Relaxed structures: GaP

One point defect at a time was put into strained GaP: P vacancy; Ga-on-P antisite. The perfect cell has 28 atoms. Its lattice was held, and the atoms relaxed.

A neutral Ga-on-P antisite in GaP (R-3m), under +0.75% of biaxial strain in the (0001) plane, 28-atom cell, relaxed in PBEsol (VASP):
{"group": "R3", "cell": {"a": 10.203, "c": 19.02}, "sites": [["Ga", "3a", 0, 0, 0.2281], ["Ga", "3a", 0, 0, 0.7211], ["Ga", "3a", 0, 0, 0.8502], ["Ga", "9b", 0.0481, 0.2411, 0.5171], ["Ga", "9b", 0.0485, 0.239, 0.3894], ["Ga", "9b", 0.1378, 0.716, 0.848], ["Ga", "9b", 0.1413, 0.7164, 0.7205], ["P", "3a", 0, 0, 0.3483], ["P", "9b", 0.0483, 0.2378, 0.896], ["P", "9b", 0.0494, 0.2387, 0.0111], ["P", "9b", 0.1439, 0.7142, 0.2268], ["P", "9b", 0.144, 0.7153, 0.342]]}
